Relaxed structures: Bi2Te3

One point defect at a time was put into strained Bi2Te3: Bi vacancy; Li interstitial. The perfect cell has 35 atoms. Its lattice was held, and the atoms relaxed.

Bi2Te3 (R-3m), under +1% of biaxial strain in the (0001) plane, relaxed in PBE+D3(BJ) (GPAW):
{"group": "R-3m", "cell": {"a": 4.427, "c": 29.829}, "sites": [["Bi", "6c", 0, 0, 0.4001], ["Te", "3a", 0, 0, 0], ["Te", "6c", 0, 0, 0.2096]]}

A neutral Bi vacancy in Bi2Te3 (R-3m), under +1% of biaxial strain in the (0001) plane, 35-atom cell, relaxed in PBE+D3(BJ) (GPAW):
{"group": "R3", "cell": {"a": 11.712, "c": 29.829}, "sites": [["Bi", "3a", 0, 0, 0.1713], ["Bi", "9b", 0.0465, 0.2384, 0.8372], ["Bi", "9b", 0.0481, 0.2422, 0.6398], ["Bi", "9b", 0.1326, 0.7013, 0.1723], ["Bi", "9b", 0.1432, 0.721, 0.9724], ["Te", "3a", 0, 0, 0.3611], ["Te", "3a", 0, 0, 0.5708], ["Te", "3a", 0, 0, 0.7804], ["Te", "9b", 0.0402, 0.2372, 0.4455], ["Te", "9b", 0.0452, 0.2344, 0.0288], ["Te", "9b", 0.0502, 0.2399, 0.2373], ["Te", "9b", 0.1397, 0.7125, 0.3624], ["Te", "9b", 0.1432, 0.7142, 0.7807], ["Te", "9b", 0.1474, 0.7144, 0.5718]]}

A neutral Li interstitial in Bi2Te3 (R-3m), under +1% of biaxial strain in the (0001) plane, 35-atom cell, relaxed in PBE+D3(BJ) (GPAW):
{"group": "R-3", "cell": {"a": 11.712, "c": 29.829}, "sites": [["Bi", "6c", 0, 0, 0.3934], ["Bi", "18f", 0.0433, 0.2359, 0.2667], ["Bi", "18f", 0.0509, 0.2369, 0.0673], ["Li", "3b", 0, 0, 0.5], ["Te", "3a", 0, 0, 0], ["Te", "6c", 0, 0, 0.2095], ["Te", "18f", 0.0472, 0.2411, 0.6674], ["Te", "18f", 0.0483, 0.2381, 0.455], ["Te", "18f", 0.0494, 0.2385, 0.8755]]}
